Computed properties of Mg5Co9Sb7 (P-6)

Mg5Co9Sb7 was built from Mg5Co9P7 (P-6; itself made from Mg5Ni9P7 by substitution) by replacing P by Sb.

We optimised the atoms and lattice with plane-wave PBEsol in VASP, keeping the symmetry. For comparison we relaxed it with the machine-learned potential PET-OMat-S.

Computing times, on virtual CPUs of a shared server
Method | k-points | One run
PBEsol (VASP) | 4×4×9 | 1.9 min on 6 CPUs
r2SCAN (VASP) | 4×4×9 | 5.6 min on 8 CPUs
PET-OMat-S | n/a | under 1 s on 1 CPU
One run is the wall time to compute the 21-atom cell from scratch, at fixed geometry with those k-points, plus any analysis of its bands, orbitals and charges, which differs between methods.

A machine-learned potential finds that this structure, once disturbed, distorts and gains at least 10 meV per atom. The density of states is a broadened average over interpolated bands, and can be 20% or more from the value at the Fermi level itself. The properties listed below are for a state with no moment on Co.

Formation energy (eV/atom): PBEsol gives −0.073, PET-OMat-S gives −0.037
Volume per atom (Å³): PBEsol gives 16.45, PET-OMat-S gives 17.06
Density of states within 0.4 eV of E_F (states/eV per atom): PBEsol gives 0.82

It has no band gap in PBEsol, and the states at the Fermi level are mainly Co d.

At 0 K, PET-OMat-S finds a vibration that is very soft or unstable.

The crystal is hexagonal (P-6). Its primitive cell in fractional coordinates:
a, b, c = 10.008, 10.008, 3.982 Å; α, β, γ = 90°, 90°, 120°
Mg 0.4555 0.8963 0
Mg 0.1037 0.5591 0
Mg 0.4409 0.5445 0
Mg 0 0 0.5
Mg 0.6667 0.3333 0
Sb 0.2102 0.9577 0
Sb 0.0423 0.2526 0
Sb 0.7474 0.7898 0
Sb 0.3333 0.6667 0.5
Sb 0.6492 0.1012 0.5
Sb 0.8988 0.548 0.5
Sb 0.452 0.3508 0.5
Co 0.3907 0.0839 0.5
Co 0.9161 0.3068 0.5
Co 0.6932 0.6093 0.5
Co 0.9502 0.721 0
Co 0.279 0.2293 0
Co 0.7707 0.0498 0
Co 0.1607 0.7869 0.5
Co 0.2131 0.3738 0.5
Co 0.6262 0.8393 0.5